Relaxed structures: HfZr2TiN4

The amount of C in HfZr2TiN4 was varied, by putting it in place of one N atom (next to 2 Hf, 2 Ti and 2 Zr) in cells of 32, 16 and 8 atoms. In each cell the atoms and the lattice relaxed.

C substituting for N (next to 2 Hf, 2 Ti and 2 Zr) in HfZr2TiN4 (Cmmm), 6.25% C, relaxed in PBE (Quantum ESPRESSO):
{"group": "Fmm2", "cell": {"a": 6.406, "b": 18.087, "c": 12.763}, "sites": [["C", "4a", 0, 0, 0.8784], ["Hf", "8b", 0.25, 0.25, 0.0001], ["Hf", "8d", 0.2477, 0, 0.7517], ["N", "4a", 0, 0, 0.1235], ["N", "4a", 0, 0, 0.3771], ["N", "4a", 0, 0, 0.6231], ["N", "8c", 0, 0.2492, 0.3736], ["N", "8c", 0, 0.25, 0.6263], ["N", "16e", 0.2487, 0.1259, 0.2497], ["N", "16e", 0.2489, 0.1247, 0.5004], ["Ti", "8b", 0.25, 0.25, 0.2493], ["Ti", "8d", 0.2436, 0, 0.9974], ["Zr", "8c", 0, 0.1244, 0.3751], ["Zr", "8c", 0, 0.1248, 0.1245], ["Zr", "8c", 0, 0.1249, 0.6258], ["Zr", "8c", 0, 0.1249, 0.875]]}

C substituting for N (next to 2 Hf, 2 Ti and 2 Zr) in HfZr2TiN4 (Cmmm), 12.5% C, relaxed in PBE (Quantum ESPRESSO):
16
Lattice="6.3912 0 0 -3.1956 -4.5299 -3.2069 3.1956 4.5299 -3.2069" pbc="T T T"
Hf 0.023 0 -6.394
Ti 3.158 0 -6.354
C 1.639 0 -4.81
N 4.77 0 -4.81
Ti 3.158 0 -3.267
N 0.001 -2.279 -3.203
N 3.196 -2.251 -3.21
Hf 0.023 0 -3.227
N 3.196 2.251 -3.21
N 6.392 2.279 -3.203
Zr -1.597 -2.266 -1.603
Zr 1.6 -2.264 -1.603
N 1.617 0 -1.603
N 4.777 0 -1.603
Zr 1.6 2.264 -1.603
Zr 4.794 2.266 -1.603

C substituting for N (next to 2 Hf, 2 Ti and 2 Zr) in HfZr2TiN4 (Cmmm), 25% C, relaxed in PBE (Quantum ESPRESSO):
8
Lattice="0 0 -3.2063 -3.2071 -4.5475 0 -3.2071 4.5475 0" pbc="T T T"
Zr -4.808 -2.272 -1.603
C -4.764 0 -1.603
N -1.628 0 -1.603
Zr -4.808 2.272 -1.603
N -3.207 -2.259 0
Hf -6.386 0 0
Ti -3.263 0 0
N -3.207 2.259 0
